Relaxed structures: Mg5ZnO6

In Mg5ZnO6, every Zn atom was replaced by Cu, Cd or Hg. Each began in the structure of Mg5ZnO6, and the atoms and the lattice relaxed within its symmetry.

Mg5CdO6 (P2/m), relaxed in PBE (VASP):
{"group": "P2/m", "cell": {"a": 5.338, "b": 3.069, "c": 7.565, "beta": 90.07}, "sites": [["Cd", "1e", 0.5, 0.5, 0], ["Mg", "1a", 0, 0, 0], ["Mg", "2m", 0.3326, 0, 0.6618], ["Mg", "2n", 0.1649, 0.5, 0.3398], ["O", "1c", 0, 0, 0.5], ["O", "1h", 0.5, 0.5, 0.5], ["O", "2m", 0.3174, 0, 0.1877], ["O", "2n", 0.1517, 0.5, 0.8252]]}

Mg5CdO6 (P2/m), held on the lattice of Mg5ZnO6, relaxed in PBE (VASP):
{"group": "P2/m", "cell": {"a": 5.219, "b": 3.016, "c": 7.381, "beta": 90.02}, "sites": [["Cd", "1e", 0.5, 0.5, 0], ["Mg", "1a", 0, 0, 0], ["Mg", "2m", 0.3323, 0, 0.6624], ["Mg", "2n", 0.1653, 0.5, 0.3412], ["O", "1c", 0, 0, 0.5], ["O", "1h", 0.5, 0.5, 0.5], ["O", "2m", 0.3167, 0, 0.1886], ["O", "2n", 0.1505, 0.5, 0.8245]]}
